Computed properties of HfZr2BC (C2/c)

This crystal was built from HfZr2C2 (Immm) by replacing 50% of the C by B in an ordered pattern.

Structure relaxed by r2SCAN in a DFT program. Relaxed separately: the hybrid HSE06, PBEsol and the machine-learned potential PET-OMAD-S.

Computing times, on virtual CPUs of a shared AMD EPYC server
Method | k-points | One run
r2SCAN | 7×7×6 | 1.9 min on 1 CPU
PBEsol | 7×7×6 | 78 s on 1 CPU
r2SCAN+SOC | 7×7×6 | 2 min on 2 CPUs
HSE12s | 7×7×6 | 62 s on 8 CPUs
HSE06 | 7×7×6 | 55 s on 8 CPUs
PET-OMAD-S | n/a | under 1 s on 1 CPU
One run is the wall time to compute the 10-atom cell from scratch, at fixed geometry with those k-points, plus any analysis of its bands, orbitals and charges, which differs between methods.

The formation energy's elemental references include diamond-cubic C. HSE06 tends to make a metal's bands too wide and its moments too large, so a GGA is often nearer to measurement. The density of states is a broadened average over interpolated bands, and can be 20% or more from the value at the Fermi level itself.

Property | r2SCAN | HSE06 | PBEsol | PET-OMAD-S
Formation energy (eV/atom) | −0.664 | −0.658 | −0.583 | −0.578
Volume per atom (Å³) | 16.18 | 16.07 | 15.73 | 15.91
Bulk modulus (GPa) | n/a | 156 | 155 | 127
Density of states within 0.4 eV of E_F (states/eV per atom) | 0.45 | 0.33 | 0.55 | n/a
Shear modulus (GPa) | n/a | 109 | 99 | 82
Debye temperature from elasticity (K) | n/a | 484 | 460 | 419

It has no band gap in r2SCAN, and the states at the Fermi level are mainly Zr d and Hf d. It has none in HSE12s or HSE06 either.

At 0 K, r2SCAN finds no imaginary vibration at the zone centre. Its r2SCAN energy of mixing from HfZr2C2 and HfZr2B2 in the Immm structure is −5 meV/atom.

data_HfZr2BC
_symmetry_space_group_name_H-M 'C2/c'
_symmetry_Int_Tables_number 15
_cell_length_a 5.857
_cell_length_b 10.027
_cell_length_c 5.836
_cell_angle_alpha 90
_cell_angle_beta 109.28
_cell_angle_gamma 90
loop_
_atom_site_label
_atom_site_fract_x
_atom_site_fract_y
_atom_site_fract_z
B1 0 0.4146 0.25
C1 0 0.0852 0.25
Zr1 0.2602 0.4249 0.0002
Hf1 0.25 0.75 0